Relaxed structures: BiInO3

One point defect at a time was put into BiInO3: O interstitial; H interstitial. The perfect cell has 30 atoms. Its lattice was held, and the atoms relaxed.

A neutral O interstitial in BiInO3 (R32), 30-atom cell, relaxed in PBEsol (VASP):
31
Lattice="-5.7923 0 0 -2.8962 -5.0163 0 0 0 15.1091" pbc="T T T"
O -0.901 -1.343 0.059
Bi -2.846 -1.708 0.869
In -0.069 -0.057 1.79
O -5.139 -4.916 2.078
O -4.554 -1.803 2.083
O -1.979 -3.203 2.342
In -5.769 -3.19 3.313
O -6.263 -1.062 3.77
Bi -2.804 -1.485 4.278
O -6.588 -4.5 4.948
O -4.304 -3.145 4.98
Bi -3.036 -4.993 5.834
O -1.595 -1.751 6.062
In -5.858 -3.263 6.703
O -4.823 -1.501 7.494
O -4.697 -4.75 7.74
O -7.727 -3.57 7.785
In -2.782 -1.629 8.299
Bi -8.61 -4.983 9.215
O -3.654 -3.034 10.078
O -1.278 -1.768 10.057
O -3.589 -0.326 10.079
Bi -5.732 -3.359 10.864
In -2.828 -1.711 11.643
O -7.494 -3.382 12.64
O -4.833 -1.842 12.6
O -4.798 -4.948 12.668
In -5.69 -0.059 13.467
Bi -5.691 -3.449 14.226
O -4.047 -0.264 14.927
O -3.412 -3.587 15.057

A neutral H interstitial in BiInO3 (R32), 30-atom cell, relaxed in PBEsol (VASP):
31
Lattice="-5.7923 0 0 -2.8962 -5.0163 0 0 0 15.1091" pbc="T T T"
O -3.577 -3.618 0.024
O -6.467 -1.352 0.059
O -4.105 -0.004 0.052
Bi -2.781 -1.673 0.923
In -8.577 -4.999 1.598
O -4.594 -1.725 2.516
O -1.977 -3.265 2.57
O -1.856 -0.082 2.588
In -5.821 -3.401 3.433
H -0.923 -0.874 3.698
Bi -3.134 -1.697 4.275
O -6.453 -1.504 4.454
O -6.709 -4.638 5.087
O -4.394 -3.318 5.148
Bi -2.913 -4.931 6.088
In -5.787 -3.348 6.866
O -2.003 -3.347 7.626
O -4.857 -1.553 7.666
O -4.771 -4.972 7.782
In -2.904 -1.649 8.622
Bi -8.676 -5.011 9.357
O -3.622 -3.042 10.232
O -1.277 -1.635 10.201
O -3.695 -0.306 10.251
Bi -5.754 -3.339 11.035
In -2.84 -1.662 11.816
O -4.801 -4.912 12.676
O -7.539 -3.323 12.686
O -4.819 -1.761 12.688
In -8.599 -5.003 13.548
Bi -5.688 -3.333 14.316
